MgRuAs (P-62m)

The starting structure is a calculated one from the Alexandria database (agm002285499).

Method
Structure relaxed by r2SCAN in our DFT code. Also run on that structure: the hybrid HSE06 (our DFT code). Relaxed separately: PBEsol (our DFT code) and the machine-learned potential MACE-MPA-0.

Computing times, on virtual CPUs of a shared AMD EPYC server
Method | k-points | One run
r2SCAN (our DFT code) | 6×6×9 | 55 s on 1 CPU
r2SCAN (VASP) | 6×6×9 | not given
PBEsol (our DFT code) | 6×6×9 | 30 s on 1 CPU
SCAN (VASP) | 6×6×9 | not given
TM (VASP) | 6×6×9 | not given
HSE06 (our DFT code) | 6×6×9 | 52 s on 8 CPUs
N12-SX (VASP) | 6×6×10 | not given
MACE-MPA-0 | n/a | under 1 s on 1 CPU
PBEsol+DMFT (w2dynamics) | 12×8×8 | not given
One run is the wall time to compute the 9-atom cell from scratch, at fixed geometry with those k-points, plus any analysis of its bands, orbitals and charges, which differs between methods. N12-SX (VASP) takes its exact exchange from every second k-point along each axis. DMFT's k-points and times are for primitive cells, which can have fewer atoms, and one run covers its bands and all the iterations of its loop.

HSE06 tends to make a metal's bands too wide and its moments too large, so a GGA is often nearer to measurement. The density of states is a broadened average over interpolated bands, and can be 20% or more from the value at the Fermi level itself.

Structure
The crystal is hexagonal (P-62m). Its primitive cell in fractional coordinates:
a, b, c = 6.707, 6.707, 3.598 Å; α, β, γ = 90°, 90°, 120°
Mg 0 0.5984 0
Mg 0.5984 0 0
Mg 0.4016 0.4016 0
As 0 0 0
As 0.6667 0.3333 0.5
As 0.3333 0.6667 0.5
Ru 0 0.2508 0.5
Ru 0.2508 0 0.5
Ru 0.7492 0.7492 0.5

Stability
At 0 K, PBEsol finds an imaginary vibration in a supercell of 144 atoms, which may only come from too few k-points.

Properties
Property | Method and value
Formation energy (eV/atom) | r2SCAN gives −0.442, PBEsol gives −0.377, MACE-MPA-0 gives −0.391
Volume per atom (Å³) | r2SCAN gives 15.57, PBEsol gives 15.39, MACE-MPA-0 gives 15.89
Bulk modulus (GPa) | PBEsol gives 145, MACE-MPA-0 gives 133
Density of states at E_F (states/eV per atom) | r2SCAN gives 0.38, HSE06 gives 0.24, PBEsol gives 0.41
Shear modulus (GPa) | PBEsol gives 59, MACE-MPA-0 gives 47
Debye temperature from elasticity (K) | PBEsol gives 383, MACE-MPA-0 gives 344
Highest phonon at Γ (cm⁻¹) | PBEsol gives 304, MACE-MPA-0 gives 259

It has no band gap in r2SCAN, and the states at the Fermi level are mainly Ru d. It has none in HSE06 or N12-SX either. Dynamical mean-field theory (PBEsol+DMFT in w2dynamics; U = 4.7 eV and J = 0.62 eV on Ru d; a static U of 2 eV on As p) describes the paramagnet at 600 K. Such results depend on U and J, and some true Mott insulators stay metals. The paramagnet is a Fermi liquid. It has a mass enhancement of 1.1 and no large unscreened d moment.